Relaxed structures from a DFT study of S on O's site in TiO2 (P42/mnm)

They can include metastable forms and reference structures, such as a clean host or a free molecule. Learned potentials proposed many of the starting structures, and made any amorphous part.

A periodic cell (O127STi64, charge +2), relaxed in r2SCAN:
192
Lattice="-9.1927 -9.1927 0 9.1927 -9.1927 0 0 -9.1927 11.8124" pbc="T T T"
O -3.18 -12.413 0.002
O 1.389 -12.423 0.017
O 7.704 -10.669 0.009
O -5.983 -10.585 0.018
O -1.381 -10.629 0
O 3.191 -10.617 0.003
Ti 8.957 -9.376 0.045
Ti 0.008 -9.215 0.012
Ti 4.577 -9.226 0.019
O -3.2 -7.812 -0.001
O 1.389 -7.804 0.007
O 5.964 -7.803 0.005
O -1.414 -5.997 0.015
O 3.191 -6.002 0.007
Ti 0.006 -4.601 0.025
Ti 4.573 -4.588 0.008
Ti -4.517 -4.543 0.002
O -3.2 -3.221 0.008
O 1.377 -3.179 0.003
S 1.049 -16.55 0.16
O 0.897 -15.166 1.047
O -1.012 -17.554 1.541
Ti -2.335 -16.079 1.461
O -3.71 -14.689 1.479
O -0.833 -12.966 1.473
O -5.504 -12.884 1.481
O 3.704 -12.902 1.486
Ti -6.911 -11.473 1.479
Ti -2.268 -11.524 1.469
Ti 2.3 -11.526 1.497
O -8.319 -10.082 1.463
O -3.665 -10.128 1.479
O 0.898 -10.112 1.485
O 5.481 -10.112 1.49
O -5.419 -8.324 1.484
O -0.909 -8.316 1.481
O 3.679 -8.312 1.479
Ti -2.284 -6.912 1.494
Ti 2.292 -6.913 1.468
O -3.74 -5.536 1.517
O 0.896 -5.498 1.478
O -0.919 -3.706 1.483
Ti 2.759 -16.006 1.585
Ti 6.877 -11.519 1.564
O -1.389 -15.198 2.938
O 1.403 -12.478 2.937
O -7.805 -12.383 2.95
O -3.18 -12.413 2.947
O -5.996 -10.581 2.948
O 1.389 -7.801 2.946
O 3.197 -6.001 2.944
Ti 0.078 -18.295 2.976
O -3.234 -16.976 2.967
O 1.478 -16.98 2.959
Ti -4.614 -13.787 2.955
Ti 4.645 -13.738 2.999
O 5.991 -12.388 2.991
O -1.388 -10.627 2.953
O 3.177 -10.612 2.963
O 7.794 -10.614 2.962
Ti -4.564 -9.24 3.008
Ti 0 -9.213 2.965
Ti 4.581 -9.191 2.956
O -3.192 -7.82 2.966
O -1.404 -6.003 2.954
Ti 0.007 -4.602 2.956
O 3.19 -15.086 3.106
Ti -0.117 -13.732 3.103
O 0.894 -19.279 4.438
O -0.89 -17.473 4.431
O 3.71 -17.487 4.428
Ti -2.32 -16.102 4.428
O -3.69 -14.682 4.425
O 0.861 -14.709 4.44
O -5.494 -12.88 4.421
O 8.283 -12.888 4.424
Ti -6.906 -11.491 4.434
Ti -2.363 -11.481 4.423
Ti 2.293 -11.509 4.446
O 0.89 -10.117 4.434
O 5.489 -10.097 4.431
O -0.903 -8.308 4.436
O 3.678 -8.306 4.432
Ti -2.3 -6.909 4.442
Ti 2.301 -6.885 4.391
O 0.895 -5.497 4.419
Ti 2.239 -16.106 4.496
O 5.502 -14.686 4.451
O -0.916 -12.893 4.464
O 3.712 -12.866 4.464
Ti 6.937 -11.435 4.467
O -3.694 -10.109 4.45
O -1.404 -19.77 5.925
O 3.192 -19.77 5.895
Ti -0.009 -18.392 5.931
Ti 4.556 -18.361 5.948
O -3.206 -16.995 5.903
O 1.388 -16.985 5.944
O 5.989 -16.994 5.914
O -5.997 -15.193 5.883
O -1.398 -15.197 5.915
O 3.189 -15.192 5.94
Ti -4.595 -13.793 5.902
Ti 4.595 -13.79 5.93
Ti 9.167 -13.773 5.879
O -7.795 -12.39 5.898
O -3.184 -12.389 5.906
O 1.386 -12.406 5.921
O 5.994 -12.388 5.915
O -1.392 -10.595 5.893
O 3.178 -10.599 5.912
Ti -0.006 -9.204 5.918
Ti 4.589 -9.211 5.888
O 1.389 -7.805 5.877
O -1.4 -6 5.907
Ti 0.021 -13.839 6.009
Ti -6.928 -16.122 7.3
O -8.298 -14.705 7.342
O -0.904 -22.078 7.358
Ti -2.306 -20.732 7.397
Ti 2.29 -20.685 7.381
O -3.711 -19.287 7.387
O 0.899 -19.278 7.385
O -5.511 -17.493 7.376
O -0.91 -17.492 7.396
O 3.683 -17.496 7.4
Ti -2.305 -16.089 7.383
Ti 2.322 -16.09 7.425
Ti 6.891 -16.084 7.386
O -3.683 -14.678 7.368
O 0.904 -14.693 7.423
O 5.495 -14.681 7.402
O -5.478 -12.863 7.359
O -0.903 -12.899 7.395
O 3.678 -12.887 7.402
Ti 2.275 -11.492 7.399
Ti -2.26 -11.442 7.355
O -3.691 -10.092 7.385
O 0.896 -10.081 7.403
O -0.893 -8.292 7.398
O -5.962 -15.129 8.723
Ti 0.039 -23.041 8.805
O 1.393 -21.565 8.832
Ti -4.599 -18.379 8.811
O 5.965 -16.986 8.843
Ti -4.565 -13.741 8.836
O -3.201 -12.38 8.832
O -3.21 -21.584 8.866
O -1.405 -19.794 8.864
O 3.201 -19.792 8.866
Ti -0.011 -18.387 8.874
Ti 4.61 -18.4 8.889
O -3.217 -16.987 8.865
O 1.392 -16.992 8.877
O -7.767 -16.943 8.88
O -1.397 -15.198 8.864
O 3.193 -15.192 8.881
O 7.801 -15.207 8.865
Ti -0.012 -13.781 8.918
Ti 4.577 -13.79 8.873
O 1.367 -12.361 8.894
O -1.378 -10.618 8.876
O 3.184 -10.577 8.874
Ti 0.035 -9.123 8.896
Ti -6.649 -15.972 10.201
O 0.969 -23.772 10.26
O -0.924 -22.092 10.28
O 3.692 -22.096 10.329
Ti -2.312 -20.675 10.324
Ti 2.302 -20.69 10.321
O -3.695 -19.296 10.322
O 0.896 -19.302 10.344
O 5.492 -19.304 10.343
O 8.196 -17.555 10.325
O -0.906 -17.5 10.348
O 3.688 -17.503 10.345
Ti -2.294 -16.085 10.34
Ti 6.85 -16.092 10.335
O -3.686 -14.682 10.308
O 5.471 -14.691 10.337
O 3.685 -12.873 10.35
Ti -2.332 -11.529 10.276
O -5.511 -17.48 10.356
Ti 2.297 -16.11 10.354
O 0.894 -14.689 10.352
O -0.928 -12.902 10.354
Ti 2.301 -11.461 10.351
O 0.921 -9.995 10.428
Ti -0.051 -22.886 11.69
O -1.431 -24.388 11.782
Ti -4.507 -18.448 11.801
O -5.876 -15.193 11.786

A periodic cell (O127STi64, charge +4), relaxed in r2SCAN:
192
Lattice="-9.1927 -9.1927 0 9.1927 -9.1927 0 0 -9.1927 11.8124" pbc="T T T"
O -3.196 -12.417 0.004
O 1.383 -12.413 0.003
O 5.998 -12.349 0.014
O -5.966 -10.678 0.008
O -1.386 -10.64 0.01
O 3.169 -10.59 0.006
Ti -4.552 -9.371 0.04
Ti -0.029 -9.207 0.021
O 1.358 -7.799 0.004
O 5.979 -7.804 0.01
O -1.44 -6.008 0.006
O 3.171 -6.004 0
Ti -0.043 -13.77 0.081
Ti 4.588 -13.58 0.082
O -5.844 -5.983 0.113
O -0.836 -17.437 1.429
O 0.93 -14.759 1.434
O -8.249 -10.012 1.42
O -5.572 -8.341 1.44
Ti -2.307 -16.081 1.463
O -3.714 -14.696 1.474
O -5.526 -12.907 1.476
O -0.9 -12.928 1.494
O 3.68 -12.847 1.533
Ti -6.924 -11.506 1.494
Ti -2.31 -11.53 1.471
Ti 2.257 -11.45 1.483
O -3.67 -10.105 1.514
O 0.87 -10.082 1.481
O 5.486 -10.098 1.476
O -0.98 -8.31 1.456
O 3.675 -8.296 1.48
Ti -2.399 -6.873 1.486
Ti 2.282 -6.895 1.454
O 0.874 -5.494 1.471
O -3.674 -5.41 1.508
O -0.936 -3.696 1.475
Ti 6.906 -11.452 1.563
Ti 2.465 -15.962 1.66
Ti 0.079 -18.339 2.923
O -3.2 -17.002 2.946
Ti -4.622 -13.799 2.93
O -7.839 -12.376 2.945
O -6.013 -10.602 2.947
O -1.398 -10.612 2.945
O 7.816 -10.562 2.948
Ti 4.599 -9.196 2.935
O -3.264 -7.775 2.945
O 1.363 -7.791 2.945
O -1.429 -6.011 2.935
O 3.178 -6.006 2.949
Ti -0.048 -4.601 2.923
O 1.433 -16.952 2.956
O -1.404 -15.196 2.956
O 3.246 -15.162 3.03
Ti 0.017 -13.829 3.013
Ti 4.674 -13.723 3.022
O -3.207 -12.403 2.95
O 1.379 -12.408 2.951
O 6.001 -12.348 2.978
O 3.172 -10.586 2.957
Ti -4.658 -9.176 2.985
Ti -0.06 -9.176 2.95
O 0.89 -19.252 4.424
O -0.907 -17.473 4.416
O 3.665 -17.497 4.442
Ti -2.304 -16.1 4.414
O -3.71 -14.687 4.416
O 0.89 -14.709 4.45
O 5.502 -14.666 4.45
O -5.518 -12.889 4.414
O -0.912 -12.916 4.419
O 8.274 -12.896 4.426
Ti -6.919 -11.49 4.437
Ti -2.314 -11.483 4.385
Ti 2.275 -11.496 4.416
O -3.712 -10.091 4.418
O 0.881 -10.079 4.418
O 5.487 -10.087 4.437
O -0.924 -8.293 4.43
O 3.67 -8.297 4.422
Ti -2.308 -6.898 4.443
Ti 2.266 -6.913 4.369
O 0.89 -5.503 4.413
O 3.688 -12.876 4.452
Ti 6.912 -11.451 4.486
Ti 2.253 -16.13 4.558
Ti -4.572 -13.775 5.849
Ti 0.015 -4.623 5.85
O 1.364 -21.574 5.898
O -1.393 -19.792 5.922
O 3.173 -19.778 5.902
Ti -0.07 -18.365 5.894
Ti 4.593 -18.4 5.927
O -3.254 -16.975 5.911
O 1.362 -16.988 5.946
O 5.972 -16.989 5.898
O -5.985 -15.195 5.901
O -1.432 -15.204 5.925
O 3.183 -15.197 5.926
Ti -0.047 -13.798 5.939
Ti 4.572 -13.79 5.937
O -3.206 -12.371 5.888
O 1.36 -12.391 5.905
O 5.992 -12.388 5.905
O -1.39 -10.592 5.891
O 3.176 -10.603 5.907
Ti 0.03 -9.176 5.892
Ti 4.534 -9.181 5.873
O 1.397 -7.78 5.915
O -1.405 -6.005 5.899
Ti -6.827 -16.054 7.3
O -5.526 -12.849 7.33
Ti -2.289 -11.462 7.301
O -0.914 -22.108 7.366
Ti -2.326 -20.727 7.405
Ti 2.242 -20.638 7.375
O -3.67 -19.299 7.352
O 0.868 -19.269 7.378
O -5.555 -17.548 7.41
O -0.979 -17.501 7.403
O 3.675 -17.49 7.386
Ti -2.405 -16.061 7.374
Ti 6.866 -16.088 7.384
O -8.273 -14.691 7.379
O 0.877 -14.688 7.396
O 5.478 -14.691 7.389
O -3.681 -14.609 7.361
O -0.932 -12.892 7.386
O 3.668 -12.904 7.389
Ti 2.264 -11.514 7.357
O -3.704 -10.097 7.385
O 0.91 -10.056 7.401
O -0.914 -8.304 7.377
Ti 2.294 -16.083 7.451
Ti -0.053 -22.974 8.764
Ti -4.561 -18.556 8.816
Ti -0.036 -18.399 8.832
O 5.968 -16.991 8.849
O -5.839 -15.176 8.762
Ti -4.639 -13.596 8.775
O -3.202 -12.361 8.84
O 3.213 -10.669 8.846
Ti -0.115 -9.268 8.828
O -3.2 -21.609 8.863
O 1.378 -21.6 8.858
O -1.388 -19.83 8.856
O 3.167 -19.783 8.855
Ti 4.561 -18.391 8.868
O 1.36 -16.989 8.871
O -3.419 -16.89 8.948
O -1.44 -15.201 8.855
O 3.174 -15.195 8.879
O 7.777 -15.196 8.854
Ti -0.013 -13.786 8.867
Ti 4.568 -13.791 8.878
O 1.347 -12.381 8.866
O -1.413 -10.612 8.865
O -7.929 -16.871 8.971
O 0.873 -24.026 10.331
O -0.855 -22.131 10.334
O 3.675 -22.042 10.34
Ti -2.24 -20.743 10.343
Ti 2.227 -20.676 10.334
O -3.63 -19.336 10.337
O 0.866 -19.278 10.338
O 5.48 -19.294 10.338
O -5.56 -17.766 10.342
O -0.969 -17.516 10.338
O 3.671 -17.492 10.34
O 8.234 -17.514 10.33
Ti -2.198 -16.089 10.336
Ti 6.841 -16.089 10.333
Ti -5.227 -15.976 10.342
O -3.785 -14.658 10.342
O 0.865 -14.695 10.34
O 5.466 -14.699 10.337
O -0.947 -12.899 10.339
O 3.668 -12.907 10.339
Ti -2.361 -11.53 10.306
Ti 2.259 -11.49 10.333
O 0.926 -10.031 10.35
S -7.673 -16.266 10.392
Ti 2.258 -16.105 10.358
O -3.416 -16.89 11.731
O -1.42 -24.378 11.798
Ti 9.024 -18.503 11.779
Ti 4.561 -18.39 11.809
Ti -0.014 -13.78 11.81
Ti 4.567 -13.791 11.811
O 1.347 -12.38 11.808
O -1.417 -10.612 11.81

A periodic cell (O127STi64, charge +1, atomic moments summing to 0.7 μB), relaxed in r2SCAN:
192
Lattice="-9.1927 -9.1927 0 9.1927 -9.1927 0 0 -9.1927 11.8124" pbc="T T T"
O -1.378 -15.211 0.004
O 3.226 -15.14 0.006
Ti -0.034 -13.76 0.003
O -3.207 -12.386 0.002
O 1.389 -12.393 0.004
O 5.947 -12.418 -0.001
O -1.406 -10.59 0.003
O 3.198 -10.613 0.003
O -6.049 -10.535 0.003
Ti 8.842 -9.381 0.014
Ti -0.008 -9.195 0.004
Ti 4.579 -9.206 0.006
Ti -4.591 -9.147 0.004
S -7.779 -7.923 0
O -3.193 -7.796 0.003
O 1.39 -7.8 0.003
O 5.978 -7.798 0.003
O -1.415 -5.995 0.002
O 3.189 -5.993 0.003
Ti -4.538 -4.553 0.007
Ti -0.02 -4.596 0.006
Ti 4.554 -4.56 0.002
O 1.383 -3.206 0.002
O -1.507 -1.562 0.002
O -0.969 -17.538 1.482
Ti -2.339 -16.059 1.479
O -3.705 -14.68 1.47
O 0.95 -14.673 1.482
O -5.51 -12.873 1.476
O -0.905 -12.899 1.476
O 3.677 -12.918 1.505
Ti -6.935 -11.464 1.469
Ti -2.317 -11.467 1.471
Ti 2.289 -11.498 1.485
O -8.387 -10.152 1.485
O -3.72 -10.088 1.475
O 0.894 -10.099 1.477
O 5.486 -10.113 1.481
O -0.905 -8.295 1.479
O 3.686 -8.304 1.477
O -5.461 -8.22 1.491
Ti -2.296 -6.892 1.491
Ti 2.283 -6.9 1.471
O -3.714 -5.507 1.5
O 0.888 -5.5 1.476
O -0.931 -3.717 1.487
Ti 2.465 -15.83 1.612
Ti 6.834 -11.531 1.567
O -1.391 -15.202 2.941
Ti -4.609 -13.784 2.949
O -3.208 -12.39 2.939
O -6.026 -10.566 2.941
O -1.408 -10.593 2.944
O 1.392 -7.797 2.943
O 3.193 -5.992 2.938
Ti 0.08 -18.325 2.961
O -3.213 -16.985 2.953
O 1.419 -16.956 2.968
Ti -0.024 -13.781 2.984
Ti 4.627 -13.744 2.992
O -7.803 -12.395 2.959
O 1.389 -12.398 2.963
O 5.985 -12.401 3.007
O 3.193 -10.598 2.956
O 7.766 -10.61 2.958
Ti -4.625 -9.179 2.959
Ti -0.005 -9.2 2.955
Ti 4.585 -9.192 2.961
O -3.203 -7.794 2.967
O -1.403 -6 2.962
Ti -0.003 -4.592 2.951
O 3.25 -15.153 3.129
O 0.89 -19.281 4.43
O -0.905 -17.492 4.432
O 3.681 -17.492 4.448
Ti -2.301 -16.101 4.431
O -3.695 -14.683 4.413
O 0.889 -14.696 4.439
O -5.498 -12.878 4.416
O -0.91 -12.894 4.426
O 8.287 -12.89 4.439
Ti -6.9 -11.497 4.432
Ti -2.34 -11.5 4.406
Ti 2.291 -11.493 4.436
O -3.707 -10.092 4.426
O 0.892 -10.097 4.43
O 5.494 -10.096 4.436
O -0.906 -8.299 4.431
O 3.689 -8.3 4.427
Ti -2.306 -6.898 4.436
Ti 2.308 -6.88 4.4
O 0.891 -5.5 4.428
Ti 2.262 -16.118 4.52
O 5.514 -14.677 4.463
O 3.703 -12.873 4.459
Ti 6.944 -11.45 4.473
O 1.39 -21.582 5.903
O -1.399 -19.783 5.937
O 3.187 -19.781 5.906
Ti -0.017 -18.387 5.923
Ti 4.591 -18.392 5.914
O -3.204 -16.991 5.901
O 5.988 -16.99 5.917
O -5.999 -15.188 5.871
O -1.399 -15.195 5.9
O 3.192 -15.189 5.946
O 7.795 -15.195 5.919
Ti -4.595 -13.798 5.895
Ti -0.007 -13.8 5.922
Ti 4.606 -13.789 5.925
O -3.197 -12.383 5.891
O 1.39 -12.391 5.914
O 5.995 -12.386 5.928
O -1.4 -10.589 5.882
O 3.188 -10.59 5.913
Ti -0.016 -9.197 5.901
Ti 4.596 -9.206 5.905
O 1.383 -7.805 5.866
Ti -0.001 -4.61 5.902
O 1.385 -16.997 5.951
Ti -6.931 -16.149 7.314
Ti -2.256 -11.448 7.342
O -0.906 -22.087 7.394
Ti -2.33 -20.7 7.414
Ti 2.289 -20.682 7.382
O -3.704 -19.288 7.394
O 0.891 -19.289 7.39
O -5.51 -17.496 7.371
O -0.906 -17.491 7.388
O 3.69 -17.492 7.394
Ti -2.307 -16.089 7.381
Ti 2.308 -16.082 7.429
Ti 6.891 -16.095 7.388
O -8.303 -14.696 7.378
O -3.68 -14.676 7.356
O 0.891 -14.695 7.389
O 5.496 -14.685 7.405
O -5.489 -12.873 7.358
O -0.906 -12.889 7.381
O 3.694 -12.88 7.402
Ti 2.289 -11.494 7.385
O -3.699 -10.095 7.383
O 0.888 -10.089 7.39
O -0.906 -8.3 7.387
O -5.947 -15.153 8.685
Ti -0.016 -22.988 8.835
O -7.775 -16.957 8.847
O -3.202 -16.988 8.85
Ti -4.571 -13.742 8.828
O -3.208 -12.401 8.812
O -3.207 -21.585 8.879
O 1.391 -21.59 8.855
O -1.408 -19.787 8.874
O 3.194 -19.79 8.863
Ti -4.613 -18.381 8.866
Ti -0.009 -18.392 8.871
Ti 4.586 -18.393 8.864
O 1.391 -16.991 8.876
O 5.981 -16.986 8.866
O -1.403 -15.193 8.857
O 3.194 -15.186 8.88
O 7.803 -15.203 8.878
Ti 0 -13.79 8.867
Ti 4.577 -13.782 8.873
O 1.391 -12.396 8.859
O -1.424 -10.606 8.86
O 3.168 -10.567 8.876
Ti 0.054 -9.146 8.868
Ti -6.714 -15.831 10.211
O 0.953 -23.866 10.339
O -0.904 -22.092 10.343
O 3.674 -22.113 10.313
Ti -2.313 -20.67 10.347
Ti 2.286 -20.697 10.332
O -3.718 -19.283 10.345
O 0.894 -19.291 10.343
O 5.486 -19.306 10.339
O -0.906 -17.488 10.341
O 3.687 -17.497 10.344
O 8.224 -17.54 10.343
O -5.459 -17.411 10.327
Ti -2.301 -16.081 10.328
Ti 6.845 -16.067 10.339
O -3.717 -14.702 10.316
O 0.888 -14.693 10.343
O 5.487 -14.682 10.349
O -0.93 -12.911 10.33
O 3.683 -12.874 10.342
Ti -2.358 -11.543 10.258
Ti 2.25 -11.457 10.345
O 0.806 -10.155 10.335
Ti 2.287 -16.091 10.354

A periodic cell (O127STi64, charge +3, atomic moments summing to 0.8 μB), relaxed in r2SCAN:
192
Lattice="-9.1927 -9.1927 0 9.1927 -9.1927 0 0 -9.1927 11.8124" pbc="T T T"
O 1.373 -12.411 0.012
O -5.979 -10.592 0.01
O 3.189 -10.613 0.003
Ti 8.955 -9.414 0.004
Ti 0.001 -9.211 0.01
Ti 4.573 -9.229 0.016
O -3.21 -7.807 0
O 1.387 -7.801 0.005
O 5.973 -7.801 0.006
O -1.419 -5.995 0.016
O 3.187 -5.997 0.005
Ti -4.536 -4.554 0.002
Ti -0.002 -4.597 0.02
O -3.211 -3.22 0.009
O 1.368 -3.171 0.006
O -1.475 -1.483 0.008
S 0.858 -16.35 0.35
O 0.867 -15.008 1.214
O -8.287 -10.034 1.435
O -0.96 -17.513 1.512
Ti -2.38 -16.054 1.471
O -3.722 -14.682 1.48
O -5.512 -12.88 1.481
O -0.865 -12.926 1.486
O 3.695 -12.902 1.485
Ti -6.902 -11.467 1.474
Ti -2.301 -11.487 1.471
Ti 2.296 -11.524 1.499
O -3.679 -10.114 1.476
O 0.892 -10.108 1.484
O 5.482 -10.111 1.487
O -5.445 -8.33 1.484
O -0.912 -8.31 1.48
O 3.681 -8.307 1.479
Ti -2.287 -6.91 1.494
Ti 2.287 -6.908 1.459
O -3.76 -5.544 1.51
O 0.893 -5.492 1.478
O -0.924 -3.705 1.483
Ti 2.777 -16.007 1.605
Ti 6.865 -11.529 1.576
O -1.397 -15.189 2.937
O 1.397 -12.472 2.936
O -7.815 -12.369 2.945
O -3.198 -12.403 2.949
O 7.8 -10.599 2.948
O 1.388 -7.798 2.946
O 3.192 -5.996 2.941
Ti 0.005 -4.595 2.95
Ti 0.106 -18.305 2.982
O -3.219 -16.986 2.96
O 1.487 -16.969 2.956
Ti -4.621 -13.779 2.962
Ti 4.642 -13.733 2.998
O 5.995 -12.382 2.997
O -5.993 -10.584 2.953
O -1.404 -10.612 2.958
O 3.175 -10.608 2.961
Ti -4.562 -9.242 3.02
Ti -0.005 -9.211 2.958
Ti 4.575 -9.195 2.952
O -3.201 -7.814 2.966
O -1.409 -5.997 2.954
O 3.207 -15.085 3.119
Ti -0.112 -13.741 3.088
O 0.9 -19.273 4.437
O -0.881 -17.469 4.422
O 3.705 -17.49 4.432
Ti -2.311 -16.101 4.435
O -3.699 -14.686 4.425
O 0.859 -14.707 4.439
O -5.504 -12.886 4.429
O 8.285 -12.882 4.428
Ti -6.903 -11.495 4.432
Ti -2.36 -11.49 4.417
Ti 2.288 -11.51 4.449
O 0.886 -10.113 4.432
O 5.492 -10.094 4.429
O -0.906 -8.303 4.436
O 3.683 -8.301 4.428
Ti -2.302 -6.903 4.439
Ti 2.304 -6.882 4.374
O 0.894 -5.492 4.419
Ti 2.245 -16.09 4.511
O 5.506 -14.676 4.452
O -0.92 -12.895 4.454
O 3.711 -12.86 4.462
Ti 6.948 -11.427 4.473
O -3.697 -10.108 4.457
O 1.39 -21.58 5.901
O -1.399 -19.767 5.931
O 3.188 -19.777 5.905
Ti -0.01 -18.38 5.936
O -3.205 -16.995 5.903
O 1.39 -16.985 5.947
O 5.986 -16.989 5.916
O -6.006 -15.197 5.894
O -1.405 -15.192 5.914
O 3.192 -15.187 5.941
Ti -4.591 -13.798 5.909
Ti 4.6 -13.778 5.925
Ti 9.166 -13.776 5.872
O -3.192 -12.388 5.909
O 1.381 -12.402 5.919
O 6 -12.378 5.915
O -1.395 -10.594 5.89
O 3.177 -10.594 5.908
Ti -0.013 -9.211 5.903
Ti 4.595 -9.215 5.886
O 1.382 -7.807 5.868
O -1.4 -5.999 5.91
Ti 4.551 -18.362 5.95
Ti 0.012 -13.83 6.002
Ti -6.937 -16.145 7.273
Ti -2.263 -11.438 7.346
O -0.904 -22.086 7.375
Ti -2.313 -20.718 7.406
Ti 2.278 -20.684 7.382
O -3.717 -19.282 7.391
O 0.893 -19.281 7.389
O -5.524 -17.49 7.371
O -0.91 -17.486 7.393
O 3.684 -17.492 7.405
Ti -2.311 -16.089 7.389
Ti 2.316 -16.086 7.43
Ti 6.878 -16.082 7.382
O -8.296 -14.705 7.351
O -3.693 -14.681 7.377
O 0.899 -14.691 7.419
O 5.496 -14.677 7.402
O -5.492 -12.879 7.37
O -0.906 -12.893 7.394
O 3.681 -12.883 7.399
Ti 2.277 -11.492 7.395
O -3.692 -10.09 7.387
O 0.894 -10.075 7.403
O -0.898 -8.292 7.395
Ti 0.027 -23.047 8.789
O 1.394 -21.588 8.848
Ti -4.619 -18.366 8.815
O -5.958 -15.153 8.753
Ti -4.567 -13.727 8.842
O -3.204 -12.382 8.827
O -3.219 -21.576 8.867
O -1.416 -19.78 8.863
O 3.195 -19.793 8.866
Ti -0.018 -18.382 8.879
Ti 4.606 -18.398 8.889
O -3.226 -16.982 8.865
O 1.39 -16.988 8.876
O 5.972 -16.986 8.855
O -7.785 -16.937 8.892
O -1.404 -15.194 8.865
O 3.192 -15.188 8.88
O 7.802 -15.204 8.87
Ti -0.014 -13.78 8.909
Ti 4.576 -13.788 8.871
O 1.368 -12.363 8.887
O -1.389 -10.609 8.882
O 3.18 -10.576 8.87
Ti 0.002 -9.14 8.87
Ti -6.709 -15.957 10.159
O 0.939 -23.821 10.32
O -0.933 -22.063 10.263
O 3.684 -22.1 10.332
Ti 2.296 -20.684 10.32
Ti -2.338 -20.648 10.326
O -3.71 -19.278 10.317
O 0.891 -19.297 10.341
O 5.491 -19.306 10.346
O -0.911 -17.492 10.349
O 3.688 -17.499 10.346
O 8.228 -17.531 10.347
Ti -2.3 -16.079 10.342
Ti 2.295 -16.105 10.35
Ti 6.852 -16.084 10.341
O -3.699 -14.683 10.319
O 5.472 -14.685 10.34
O 3.678 -12.875 10.345
Ti -2.354 -11.55 10.277
Ti 2.292 -11.46 10.346
O -5.542 -17.474 10.362
O 0.89 -14.685 10.352
O -0.934 -12.9 10.35
O 0.917 -10.006 10.409
Ti -0.113 -22.799 11.702
O -1.434 -24.359 11.799
O -3.194 -21.593 11.81
O -1.395 -19.808 11.81
Ti -4.534 -18.423 11.79
O -5.938 -15.211 11.785
Ti 4.563 -13.766 11.811
